Relaxed structures: RbBi2

In RbBi2, every Rb atom was replaced by Na, K or Cs. Each began in the structure of RbBi2, and the atoms and the lattice relaxed within its symmetry.

NaBi2 (Fd-3m), relaxed in PBEsol (VASP):
{"group": "Fd-3m", "origin": 2, "cell": {"a": 9.254}, "sites": [["Bi", "16c", 0, 0, 0], ["Na", "8b", 0.125, 0.125, 0.625]]}

KBi2 (Fd-3m), relaxed in LDA (SIESTA):
{"group": "Fd-3m", "origin": 2, "cell": {"a": 9.327}, "sites": [["Bi", "16c", 0, 0, 0], ["K", "8b", 0.125, 0.125, 0.625]]}

CsBi2 (Fd-3m), relaxed in LDA (SIESTA):
{"group": "Fd-3m", "origin": 2, "cell": {"a": 9.534}, "sites": [["Bi", "16c", 0, 0, 0], ["Cs", "8b", 0.125, 0.125, 0.625]]}

CsBi2 (Fd-3m), held on the lattice of RbBi2, relaxed in PBEsol (VASP):
{"group": "Fd-3m", "origin": 2, "cell": {"a": 9.493}, "sites": [["Bi", "16c", 0, 0, 0], ["Cs", "8b", 0.125, 0.125, 0.625]]}

CsBi2 (Fd-3m), held on the lattice of RbBi2, relaxed in LDA (SIESTA):
{"group": "Fd-3m", "origin": 2, "cell": {"a": 9.417}, "sites": [["Bi", "16c", 0, 0, 0], ["Cs", "8b", 0.125, 0.125, 0.625]]}
